Relaxed structures: MgCdSSe

In MgCdSSe, one S atom in 7 was replaced by P, As or Br. All runs used one cell of 28 atoms, in which the atoms and the lattice relaxed.

MgCdSSe (R3m), relaxed in PBEsol (VASP):
{"group": "R3m", "cell": {"a": 4.163, "c": 20.274}, "sites": [["Cd", "3a", 0, 0, 0.9972], ["Mg", "3a", 0, 0, 0.5027], ["S", "3a", 0, 0, 0.6231], ["Se", "3a", 0, 0, 0.127]]}

P substituting for S in MgCdSSe (R3m), 1 in 7, spin-polarized, relaxed in PBEsol (VASP):
{"group": "R3", "cell": {"a": 11.088, "c": 20.09}, "sites": [["Cd", "3a", 0, 0, 0.8549], ["Cd", "9b", 0.048, 0.8101, 0.5173], ["Cd", "9b", 0.1395, 0.4291, 0.854], ["Mg", "3a", 0, 0, 0.3555], ["Mg", "9b", 0.0464, 0.8092, 0.0271], ["Mg", "9b", 0.1446, 0.4312, 0.3596], ["P", "3a", 0, 0, 0.4855], ["S", "9b", 0.0431, 0.8085, 0.1482], ["S", "9b", 0.1435, 0.4314, 0.4808], ["Se", "3a", 0, 0, 0.9855], ["Se", "9b", 0.0475, 0.8087, 0.6501], ["Se", "9b", 0.1411, 0.4271, 0.9858]]}

As substituting for S in MgCdSSe (R3m), 1 in 7, spin-polarized, relaxed in PBEsol (VASP):
{"group": "R3", "cell": {"a": 11.119, "c": 20.131}, "sites": [["As", "3a", 0, 0, 0.4857], ["Cd", "3a", 0, 0, 0.8552], ["Cd", "9b", 0.0496, 0.8043, 0.5181], ["Cd", "9b", 0.138, 0.4289, 0.854], ["Mg", "3a", 0, 0, 0.3512], ["Mg", "9b", 0.0462, 0.8094, 0.0274], ["Mg", "9b", 0.1451, 0.4315, 0.3594], ["S", "9b", 0.0415, 0.8092, 0.1484], ["S", "9b", 0.1436, 0.4331, 0.4805], ["Se", "3a", 0, 0, 0.9856], ["Se", "9b", 0.0477, 0.8082, 0.6507], ["Se", "9b", 0.1402, 0.4258, 0.9856]]}

Br substituting for S in MgCdSSe (R3m), 1 in 7, relaxed in PBEsol (VASP):
{"group": "R3", "cell": {"a": 11.159, "c": 20.368}, "sites": [["Br", "3a", 0, 0, 0.4809], ["Cd", "3a", 0, 0, 0.8523], ["Cd", "9b", 0.0544, 0.7859, 0.5247], ["Cd", "9b", 0.1422, 0.4295, 0.854], ["Mg", "3a", 0, 0, 0.3513], ["Mg", "9b", 0.0461, 0.8106, 0.0268], ["Mg", "9b", 0.142, 0.4269, 0.3593], ["S", "9b", 0.0462, 0.8119, 0.1468], ["S", "9b", 0.1409, 0.4312, 0.4793], ["Se", "3a", 0, 0, 0.9829], ["Se", "9b", 0.0479, 0.8098, 0.6524], ["Se", "9b", 0.1427, 0.4263, 0.9843]]}
